Relaxed structures: TaSnS2Se2

In TaSnS2Se2, one S atom in 8 was replaced by N, Br or Sb. All runs used one cell of 24 atoms, in which the atoms and the lattice relaxed.

TaSnS2Se2 (P-3m1), relaxed in r2SCAN+D3(BJ) (VASP):
{"group": "P-3m1", "cell": {"a": 3.58, "c": 12.132}, "sites": [["S", "2d", "1/3", "2/3", 0.377], ["Se", "2d", "1/3", "2/3", 0.8688], ["Sn", "1b", 0, 0, 0.5], ["Ta", "1a", 0, 0, 0]]}

TaSnS2Se2 (P-3m1), relaxed in rev-vdW-DF2 (VASP):
{"group": "P-3m1", "cell": {"a": 3.587, "c": 12.024}, "sites": [["S", "2d", "1/3", "2/3", 0.3733], ["Se", "2d", "1/3", "2/3", 0.8659], ["Sn", "1b", 0, 0, 0.5], ["Ta", "1a", 0, 0, 0]]}

N substituting for S in TaSnS2Se2 (P-3m1), 1 in 8, relaxed in r2SCAN+D3(BJ) (VASP):
{"group": "P3m1", "cell": {"a": 7.095, "c": 11.849}, "sites": [["N", "1a", 0, 0, 0.4145], ["S", "1b", "1/3", "2/3", 0.6103], ["S", "3d", 0.3372, 0.1686, 0.6274], ["S", "3d", 0.5033, 0.0067, 0.3704], ["Se", "1a", 0, 0, 0.8644], ["Se", "1b", "1/3", "2/3", 0.1358], ["Se", "3d", 0.3317, 0.1659, 0.1364], ["Se", "3d", 0.5003, 0.0005, 0.8648], ["Sn", "1c", "2/3", "1/3", 0.5033], ["Sn", "3d", 0.157, 0.314, 0.4909], ["Ta", "1c", "2/3", "1/3", 0.0018], ["Ta", "3d", 0.1668, 0.3336, 0]]}

N substituting for S in TaSnS2Se2 (P-3m1), 1 in 8, relaxed in rev-vdW-DF2 (VASP):
{"group": "P3m1", "cell": {"a": 7.108, "c": 11.806}, "sites": [["N", "1a", 0, 0, 0.4104], ["S", "1b", "1/3", "2/3", 0.6126], ["S", "3d", 0.3354, 0.1677, 0.6304], ["S", "3d", 0.504, 0.0079, 0.3676], ["Se", "1a", 0, 0, 0.8623], ["Se", "1b", "1/3", "2/3", 0.1384], ["Se", "3d", 0.3316, 0.1658, 0.1389], ["Se", "3d", 0.5003, 0.0006, 0.8626], ["Sn", "1c", "2/3", "1/3", 0.505], ["Sn", "3d", 0.1572, 0.3145, 0.4901], ["Ta", "1c", "2/3", "1/3", 0.002], ["Ta", "3d", 0.1669, 0.3337, 0.0002]]}

Br substituting for S in TaSnS2Se2 (P-3m1), 1 in 8, relaxed in r2SCAN+D3(BJ) (VASP):
{"group": "P3m1", "cell": {"a": 7.202, "c": 12.327}, "sites": [["Br", "1a", 0, 0, 0.36], ["S", "1b", "1/3", "2/3", 0.6332], ["S", "3d", 0.0026, 0.5013, 0.3815], ["S", "3d", 0.3339, 0.167, 0.6225], ["Se", "1a", 0, 0, 0.8693], ["Se", "1b", "1/3", "2/3", 0.1263], ["Se", "3d", 0.3344, 0.1672, 0.1257], ["Se", "3d", 0.5001, 0.0001, 0.869], ["Sn", "1c", "2/3", "1/3", 0.4986], ["Sn", "3d", 0.1727, 0.3453, 0.5089], ["Ta", "1c", "2/3", "1/3", 0.9971], ["Ta", "3d", 0.1669, 0.3338, 0.9975]]}

Br substituting for S in TaSnS2Se2 (P-3m1), 1 in 8, relaxed in rev-vdW-DF2 (VASP):
{"group": "P3m1", "cell": {"a": 7.214, "c": 12.265}, "sites": [["Br", "1a", 0, 0, 0.3567], ["S", "1b", "1/3", "2/3", 0.6368], ["S", "3d", 0.003, 0.5015, 0.3785], ["S", "3d", 0.3346, 0.1673, 0.6265], ["Se", "1a", 0, 0, 0.8666], ["Se", "1b", "1/3", "2/3", 0.1285], ["Se", "3d", 0.3346, 0.1673, 0.1276], ["Se", "3d", 0.5001, 0.0001, 0.8663], ["Sn", "1c", "2/3", "1/3", 0.4985], ["Sn", "3d", 0.1725, 0.345, 0.5094], ["Ta", "1c", "2/3", "1/3", 0.9966], ["Ta", "3d", 0.1669, 0.3338, 0.9972]]}

Sb substituting for S in TaSnS2Se2 (P-3m1), 1 in 8, relaxed in r2SCAN+D3(BJ) (VASP):
{"group": "P3m1", "cell": {"a": 7.189, "c": 12.34}, "sites": [["S", "1b", "1/3", "2/3", 0.6246], ["S", "3d", 0.339, 0.1695, 0.6305], ["S", "3d", 0.5003, 0.0007, 0.3847], ["Sb", "1a", 0, 0, 0.3486], ["Se", "1a", 0, 0, 0.8679], ["Se", "1b", "1/3", "2/3", 0.126], ["Se", "3d", 0.0002, 0.5001, 0.8672], ["Se", "3d", 0.3339, 0.1669, 0.1245], ["Sn", "1c", "2/3", "1/3", 0.505], ["Sn", "3d", 0.165, 0.33, 0.5078], ["Ta", "1c", "2/3", "1/3", 0.9946], ["Ta", "3d", 0.1669, 0.3337, 0.9964]]}

Sb substituting for S in TaSnS2Se2 (P-3m1), 1 in 8, relaxed in rev-vdW-DF2 (VASP):
{"group": "P3m1", "cell": {"a": 7.192, "c": 12.274}, "sites": [["S", "1b", "1/3", "2/3", 0.6286], ["S", "3d", 0.0008, 0.5004, 0.3807], ["S", "3d", 0.3414, 0.1707, 0.634], ["Sb", "1a", 0, 0, 0.3449], ["Se", "1a", 0, 0, 0.8653], ["Se", "1b", "1/3", "2/3", 0.1286], ["Se", "3d", 0.3337, 0.1669, 0.127], ["Se", "3d", 0.5, 0.0001, 0.8646], ["Sn", "1c", "2/3", "1/3", 0.5027], ["Sn", "3d", 0.1648, 0.3297, 0.5092], ["Ta", "1c", "2/3", "1/3", 0.9947], ["Ta", "3d", 0.1671, 0.3341, 0.9962]]}
